Relaxed structures: InGa2As3

Biaxial strain was applied to InGa2As3 in the (10-10) plane. Positive strain is tensile. Indices refer to the conventional cell of the ordered crystal (P3m1). On the cubic axes of the simpler crystal in which Ga and In aren't told apart, (10-10) is of the type {211}. The atoms and the rest of the lattice relaxed, so that the only stress is the imposed one.

InGa2As3 (P3m1), relaxed in PBEsol (VASP):
{"group": "P3m1", "cell": {"a": 4.104, "c": 10.091}, "sites": [["As", "1a", 0, 0, 0.7501], ["As", "1b", "1/3", "2/3", 0.0707], ["As", "1c", "2/3", "1/3", 0.4311], ["Ga", "1a", 0, 0, 0.9936], ["Ga", "1c", "2/3", "1/3", 0.6732], ["In", "1b", "1/3", "2/3", 0.3313]]}

InGa2As3 (P3m1), relaxed in PBEsol+D4 (our DFT code):
{"group": "P3m1", "cell": {"a": 4.072, "c": 10.018}, "sites": [["As", "1a", 0, 0, 0.7501], ["As", "1b", "1/3", "2/3", 0.0704], ["As", "1c", "2/3", "1/3", 0.4314], ["Ga", "1a", 0, 0, 0.9935], ["Ga", "1c", "2/3", "1/3", 0.6736], ["In", "1b", "1/3", "2/3", 0.3309]]}

InGa2As3 (P3m1), relaxed in vdW-DF-C09 (SIESTA):
{"group": "P3m1", "cell": {"a": 4.14, "c": 10.177}, "sites": [["As", "1a", 0, 0, 0.7501], ["As", "1b", "1/3", "2/3", 0.0711], ["As", "1c", "2/3", "1/3", 0.4304], ["Ga", "1a", 0, 0, 0.9939], ["Ga", "1c", "2/3", "1/3", 0.6731], ["In", "1b", "1/3", "2/3", 0.3314]]}

InGa2As3 (P3m1), -0.8% biaxial strain in the (10-10) plane, relaxed in PBEsol (VASP):
{"group": "Cm", "cell": {"a": 7.15, "b": 4.071, "c": 10.01, "beta": 90.24}, "sites": [["As", "2a", 0.1659, 0.5, 0.4308], ["As", "2a", 0.3327, 0, 0.0703], ["As", "2a", 0.4996, 0.5, 0.7497], ["Ga", "2a", 0.0003, 0, 0.9939], ["Ga", "2a", 0.1672, 0.5, 0.6737], ["In", "2a", 0.3342, 0, 0.3315]]}

InGa2As3 (P3m1), -0.8% biaxial strain in the (10-10) plane, relaxed in PBEsol+D4 (our DFT code):
{"group": "Cm", "cell": {"a": 7.094, "b": 4.039, "c": 9.938, "beta": 90.25}, "sites": [["As", "2a", 0.166, 0.5, 0.4311], ["As", "2a", 0.3327, 0, 0.07], ["As", "2a", 0.4996, 0.5, 0.7497], ["Ga", "2a", 0.0003, 0, 0.994], ["Ga", "2a", 0.1672, 0.5, 0.674], ["In", "2a", 0.3342, 0, 0.3312]]}

InGa2As3 (P3m1), -0.8% biaxial strain in the (10-10) plane, relaxed in vdW-DF-C09 (SIESTA):
{"group": "Cm", "cell": {"a": 7.211, "b": 4.107, "c": 10.097, "beta": 90.24}, "sites": [["As", "2a", 0.166, 0.5, 0.4302], ["As", "2a", 0.3327, 0, 0.0706], ["As", "2a", 0.4996, 0.5, 0.7498], ["Ga", "2a", 0.0003, 0, 0.9942], ["Ga", "2a", 0.1671, 0.5, 0.6736], ["In", "2a", 0.3343, 0, 0.3316]]}

InGa2As3 (P3m1), +0.8% biaxial strain in the (10-10) plane, relaxed in PBEsol (VASP):
{"group": "Cm", "cell": {"a": 7.068, "b": 4.137, "c": 10.172, "beta": 90.23}, "sites": [["As", "2a", 0.1662, 0.5, 0.0711], ["As", "2a", 0.3326, 0, 0.4313], ["As", "2a", 0.4996, 0.5, 0.7504], ["Ga", "2a", 0.0004, 0, 0.9932], ["Ga", "2a", 0.3338, 0, 0.6728], ["In", "2a", 0.1675, 0.5, 0.3311]]}

InGa2As3 (P3m1), +0.8% biaxial strain in the (10-10) plane, relaxed in PBEsol+D4 (our DFT code):
{"group": "Cm", "cell": {"a": 7.011, "b": 4.104, "c": 10.098, "beta": 90.25}, "sites": [["As", "2a", 0.1661, 0.5, 0.0709], ["As", "2a", 0.3326, 0, 0.4317], ["As", "2a", 0.4996, 0.5, 0.7504], ["Ga", "2a", 0.0004, 0, 0.9932], ["Ga", "2a", 0.3339, 0, 0.6731], ["In", "2a", 0.1675, 0.5, 0.3307]]}

InGa2As3 (P3m1), +0.8% biaxial strain in the (10-10) plane, relaxed in vdW-DF-C09 (SIESTA):
{"group": "Cm", "cell": {"a": 7.13, "b": 4.173, "c": 10.259, "beta": 90.25}, "sites": [["As", "2a", 0.0005, 0, 0.2496], ["As", "2a", 0.1673, 0.5, 0.5692], ["As", "2a", 0.3339, 0, 0.9284], ["Ga", "2a", 0.1663, 0.5, 0.3273], ["Ga", "2a", 0.4997, 0.5, 0.0065], ["In", "2a", 0.3324, 0, 0.6689]]}

InGa2As3 (P3m1), +1.6% biaxial strain in the (10-10) plane, relaxed in PBEsol (VASP):
{"group": "Cm", "cell": {"a": 7.032, "b": 4.169, "c": 10.252, "beta": 90.47}, "sites": [["As", "2a", 0.1658, 0.5, 0.0715], ["As", "2a", 0.3321, 0, 0.4315], ["As", "2a", 0.4991, 0.5, 0.7506], ["Ga", "2a", 0.0007, 0, 0.9929], ["Ga", "2a", 0.3341, 0, 0.6724], ["In", "2a", 0.1683, 0.5, 0.331]]}

InGa2As3 (P3m1), +1.6% biaxial strain in the (10-10) plane, relaxed in PBEsol+D4 (our DFT code):
{"group": "Cm", "cell": {"a": 6.973, "b": 4.137, "c": 10.178, "beta": 90.49}, "sites": [["As", "2a", 0.0009, 0, 0.2493], ["As", "2a", 0.168, 0.5, 0.5681], ["As", "2a", 0.3344, 0, 0.9287], ["Ga", "2a", 0.1657, 0.5, 0.3273], ["Ga", "2a", 0.4993, 0.5, 0.0072], ["In", "2a", 0.3316, 0, 0.6695]]}

InGa2As3 (P3m1), +1.6% biaxial strain in the (10-10) plane, relaxed in r2SCAN (our DFT code):
{"group": "Cm", "cell": {"a": 7.049, "b": 4.176, "c": 10.266, "beta": 90.41}, "sites": [["As", "2a", 0.0007, 0, 0.2494], ["As", "2a", 0.168, 0.5, 0.5683], ["As", "2a", 0.334, 0, 0.9286], ["Ga", "2a", 0.1659, 0.5, 0.3277], ["Ga", "2a", 0.4994, 0.5, 0.0074], ["In", "2a", 0.332, 0, 0.6685]]}

InGa2As3 (P3m1), +1.6% biaxial strain in the (10-10) plane, relaxed in vdW-DF-C09 (SIESTA):
{"group": "Cm", "cell": {"a": 7.094, "b": 4.206, "c": 10.341, "beta": 90.47}, "sites": [["As", "2a", 0.1657, 0.5, 0.0719], ["As", "2a", 0.3322, 0, 0.431], ["As", "2a", 0.499, 0.5, 0.7506], ["Ga", "2a", 0.0006, 0, 0.9931], ["Ga", "2a", 0.334, 0, 0.6724], ["In", "2a", 0.1684, 0.5, 0.331]]}

InGa2As3 (P3m1), +1.6% biaxial strain in the (10-10) plane, other dimensions held, relaxed in PBEsol (VASP):
{"group": "Cm", "cell": {"a": 7.108, "b": 4.169, "c": 10.252, "beta": 90.0}, "sites": [["As", "2a", 0.1658, 0.5, 0.0714], ["As", "2a", 0.3323, 0, 0.431], ["As", "2a", 0.4996, 0.5, 0.7504], ["Ga", "2a", 0.0003, 0, 0.9932], ["Ga", "2a", 0.3341, 0, 0.6725], ["In", "2a", 0.1679, 0.5, 0.3315]]}

InGa2As3 (P3m1), +1.6% biaxial strain in the (10-10) plane, other dimensions held, relaxed in PBEsol+D4 (our DFT code):
{"group": "Cm", "cell": {"a": 7.052, "b": 4.137, "c": 10.178, "beta": 90.0}, "sites": [["As", "2a", 0.0005, 0, 0.2495], ["As", "2a", 0.1676, 0.5, 0.5685], ["As", "2a", 0.3344, 0, 0.9288], ["Ga", "2a", 0.1659, 0.5, 0.3272], ["Ga", "2a", 0.4997, 0.5, 0.0069], ["In", "2a", 0.3319, 0, 0.669]]}

InGa2As3 (P3m1), +1.6% biaxial strain in the (10-10) plane, other dimensions held, relaxed in vdW-DF-C09 (SIESTA):
{"group": "Cm", "cell": {"a": 7.17, "b": 4.206, "c": 10.341, "beta": 90.0}, "sites": [["As", "2a", 0.1657, 0.5, 0.0718], ["As", "2a", 0.3326, 0, 0.4306], ["As", "2a", 0.4993, 0.5, 0.7504], ["Ga", "2a", 0.0003, 0, 0.9934], ["Ga", "2a", 0.3339, 0, 0.6724], ["In", "2a", 0.1682, 0.5, 0.3314]]}
